Relaxed structures: BaCuZnAl

One point defect at a time was put into BaCuZnAl: Cu vacancy; Zn-on-Cu antisite; H interstitial. The perfect cell has 32 atoms. Its lattice was held, and the atoms relaxed.

BaCuZnAl (R3m), relaxed in r2SCAN+D3(BJ):
{"group": "R3m", "cell": {"a": 4.321, "c": 17.442}, "sites": [["Al", "3a", 0, 0, 0.4921], ["Ba", "3a", 0, 0, 0.9995], ["Cu", "3a", 0, 0, 0.8146], ["Zn", "3a", 0, 0, 0.1884]]}

A neutral Cu vacancy in BaCuZnAl (R3m), 32-atom cell, relaxed in r2SCAN:
{"group": "R3m", "cell": {"a": 8.692, "c": 35.228}, "sites": [["Al", "3a", 0, 0, 0.2455], ["Al", "3a", 0, 0, 0.7431], ["Al", "9b", 0.1667, 0.3335, 0.0817], ["Al", "9b", 0.1667, 0.3335, 0.5795], ["Ba", "3a", 0, 0, 0.0008], ["Ba", "3a", 0, 0, 0.4943], ["Ba", "9b", 0.0003, 0.5002, 0.5001], ["Ba", "9b", 0.1667, 0.3334, 0.3331], ["Cu", "3a", 0, 0, 0.9077], ["Cu", "9b", 0.0001, 0.5001, 0.4071], ["Cu", "9b", 0.1667, 0.3334, 0.2412], ["Zn", "3a", 0, 0, 0.0937], ["Zn", "3a", 0, 0, 0.5915], ["Zn", "9b", 0, 0.5, 0.5942], ["Zn", "9b", 0.1687, 0.3374, 0.4278]]}

A neutral Cu vacancy in BaCuZnAl (R3m), 32-atom cell, relaxed in PBEsol:
{"group": "R3m", "cell": {"a": 8.62, "c": 34.635}, "sites": [["Al", "3a", 0, 0, 0.2445], ["Al", "3a", 0, 0, 0.7423], ["Al", "9b", 0.1667, 0.3334, 0.5788], ["Al", "9b", 0.1678, 0.3356, 0.0812], ["Ba", "3a", 0, 0, 0.0009], ["Ba", "3a", 0, 0, 0.4947], ["Ba", "9b", 0.0002, 0.5001, 0.5001], ["Ba", "9b", 0.1667, 0.3334, 0.3333], ["Cu", "3a", 0, 0, 0.9075], ["Cu", "9b", 0.1667, 0.3334, 0.2409], ["Cu", "9b", 0.1668, 0.3336, 0.7403], ["Zn", "3a", 0, 0, 0.0941], ["Zn", "3a", 0, 0, 0.5925], ["Zn", "9b", 0.1668, 0.3335, 0.9283], ["Zn", "9b", 0.169, 0.338, 0.4287]]}

A neutral Cu vacancy in BaCuZnAl (R3m), 32-atom cell, relaxed in r2SCAN+D3(BJ):
{"group": "R3m", "cell": {"a": 8.643, "c": 34.885}, "sites": [["Al", "3a", 0, 0, 0.2568], ["Al", "3a", 0, 0, 0.7544], ["Al", "9b", 0.0001, 0.5001, 0.7539], ["Al", "9b", 0.0007, 0.5004, 0.2516], ["Ba", "3a", 0, 0, 0.5053], ["Ba", "3a", 0, 0, 0.9992], ["Ba", "9b", 0.1668, 0.3336, 0.8333], ["Ba", "9b", 0.1669, 0.3338, 0.3335], ["Cu", "3a", 0, 0, 0.0927], ["Cu", "9b", 0.0001, 0.5001, 0.0926], ["Cu", "9b", 0.1667, 0.3334, 0.9266], ["Zn", "3a", 0, 0, 0.4079], ["Zn", "3a", 0, 0, 0.906], ["Zn", "9b", 0.0038, 0.5019, 0.9052], ["Zn", "9b", 0.1667, 0.3334, 0.7388]]}

A neutral Zn-on-Cu antisite in BaCuZnAl (R3m), 32-atom cell, relaxed in r2SCAN:
{"group": "R3m", "cell": {"a": 8.692, "c": 35.228}, "sites": [["Al", "3a", 0, 0, 0.2471], ["Al", "3a", 0, 0, 0.7465], ["Al", "9b", 0.0037, 0.5019, 0.7466], ["Al", "9b", 0.1667, 0.3334, 0.5791], ["Ba", "3a", 0, 0, 0.4995], ["Ba", "3a", 0, 0, 0.9999], ["Ba", "9b", 0.1671, 0.3341, 0.8331], ["Ba", "9b", 0.1685, 0.337, 0.333], ["Cu", "3a", 0, 0, 0.9079], ["Cu", "9b", 0.0002, 0.5001, 0.9079], ["Cu", "9b", 0.0008, 0.5004, 0.4077], ["Zn", "3a", 0, 0, 0.0941], ["Zn", "3a", 0, 0, 0.4017], ["Zn", "3a", 0, 0, 0.5933], ["Zn", "9b", 0.0004, 0.5002, 0.5937], ["Zn", "9b", 0.1676, 0.3353, 0.4284]]}

A neutral Zn-on-Cu antisite in BaCuZnAl (R3m), 32-atom cell, relaxed in PBEsol:
{"group": "R3m", "cell": {"a": 8.62, "c": 34.635}, "sites": [["Al", "3a", 0, 0, 0.246], ["Al", "3a", 0, 0, 0.7455], ["Al", "9b", 0.004, 0.502, 0.7462], ["Al", "9b", 0.1667, 0.3334, 0.5785], ["Ba", "3a", 0, 0, 0.0001], ["Ba", "3a", 0, 0, 0.4997], ["Ba", "9b", 0.1669, 0.3337, 0.8332], ["Ba", "9b", 0.1685, 0.3369, 0.333], ["Cu", "3a", 0, 0, 0.9077], ["Cu", "9b", 0.0002, 0.5001, 0.9076], ["Cu", "9b", 0.0008, 0.5004, 0.4076], ["Zn", "3a", 0, 0, 0.0951], ["Zn", "3a", 0, 0, 0.4017], ["Zn", "3a", 0, 0, 0.5942], ["Zn", "9b", 0.0003, 0.5002, 0.5945], ["Zn", "9b", 0.1676, 0.3351, 0.4289]]}

A neutral Zn-on-Cu antisite in BaCuZnAl (R3m), 32-atom cell, relaxed in r2SCAN+D3(BJ):
{"group": "R3m", "cell": {"a": 8.643, "c": 34.885}, "sites": [["Al", "3a", 0, 0, 0.2534], ["Al", "3a", 0, 0, 0.7529], ["Al", "9b", 0.0001, 0.5001, 0.7542], ["Al", "9b", 0.1684, 0.3369, 0.5867], ["Ba", "3a", 0, 0, 0.0001], ["Ba", "3a", 0, 0, 0.5005], ["Ba", "9b", 0.0008, 0.5004, 0.5001], ["Ba", "9b", 0.0042, 0.5021, 0.0004], ["Cu", "3a", 0, 0, 0.0926], ["Cu", "9b", 0.1668, 0.3336, 0.4259], ["Cu", "9b", 0.1671, 0.3341, 0.926], ["Zn", "3a", 0, 0, 0.4063], ["Zn", "3a", 0, 0, 0.5987], ["Zn", "3a", 0, 0, 0.9055], ["Zn", "9b", 0.0017, 0.5008, 0.9046], ["Zn", "9b", 0.1668, 0.3337, 0.7392]]}

A neutral H interstitial in BaCuZnAl (R3m), 32-atom cell, relaxed in r2SCAN:
{"group": "R3m", "cell": {"a": 8.692, "c": 35.228}, "sites": [["Al", "3a", 0, 0, 0.26], ["Al", "3a", 0, 0, 0.7566], ["Al", "9b", 0.0003, 0.5002, 0.2561], ["Al", "9b", 0.0005, 0.5002, 0.7548], ["Ba", "3a", 0, 0, 0.0144], ["Ba", "3a", 0, 0, 0.5101], ["Ba", "9b", 0.1671, 0.3341, 0.3431], ["Ba", "9b", 0.169, 0.3381, 0.8434], ["Cu", "3a", 0, 0, 0.4186], ["Cu", "3a", 0, 0, 0.9207], ["Cu", "9b", 0.1668, 0.3335, 0.2516], ["Cu", "9b", 0.1668, 0.3336, 0.7514], ["H", "3a", 0, 0, 0.1584], ["Zn", "3a", 0, 0, 0.109], ["Zn", "3a", 0, 0, 0.6047], ["Zn", "9b", 0.0003, 0.5002, 0.104], ["Zn", "9b", 0.0012, 0.5006, 0.6041]]}

A neutral H interstitial in BaCuZnAl (R3m), 32-atom cell, relaxed in PBEsol:
{"group": "R3m", "cell": {"a": 8.62, "c": 34.635}, "sites": [["Al", "3a", 0, 0, 0.2579], ["Al", "3a", 0, 0, 0.7553], ["Al", "9b", 0.0004, 0.5002, 0.2557], ["Al", "9b", 0.0006, 0.5003, 0.7547], ["Ba", "3a", 0, 0, 0.0145], ["Ba", "3a", 0, 0, 0.5104], ["Ba", "9b", 0.1668, 0.3336, 0.3432], ["Ba", "9b", 0.1684, 0.3367, 0.8435], ["Cu", "3a", 0, 0, 0.4181], ["Cu", "3a", 0, 0, 0.9205], ["Cu", "9b", 0.1668, 0.3335, 0.2512], ["Cu", "9b", 0.1668, 0.3336, 0.751], ["H", "3a", 0, 0, 0.1595], ["Zn", "3a", 0, 0, 0.1096], ["Zn", "3a", 0, 0, 0.6057], ["Zn", "9b", 0.0002, 0.5001, 0.1047], ["Zn", "9b", 0.001, 0.5005, 0.6049]]}

A neutral H interstitial in BaCuZnAl (R3m), 32-atom cell, relaxed in r2SCAN+D3(BJ):
{"group": "R3m", "cell": {"a": 8.643, "c": 34.885}, "sites": [["Al", "3a", 0, 0, 0.2586], ["Al", "3a", 0, 0, 0.7555], ["Al", "9b", 0.1668, 0.3337, 0.0923], ["Al", "9b", 0.1669, 0.3338, 0.5936], ["Ba", "3a", 0, 0, 0.001], ["Ba", "3a", 0, 0, 0.5051], ["Ba", "9b", 0.0009, 0.5004, 0.0053], ["Ba", "9b", 0.0038, 0.5019, 0.505], ["Cu", "3a", 0, 0, 0.0949], ["Cu", "3a", 0, 0, 0.597], ["Cu", "9b", 0.0002, 0.5001, 0.0973], ["Cu", "9b", 0.0003, 0.5002, 0.5974], ["H", "3a", 0, 0, 0.8563], ["Zn", "3a", 0, 0, 0.4101], ["Zn", "3a", 0, 0, 0.906], ["Zn", "9b", 0.1668, 0.3337, 0.2441], ["Zn", "9b", 0.1672, 0.3345, 0.744]]}
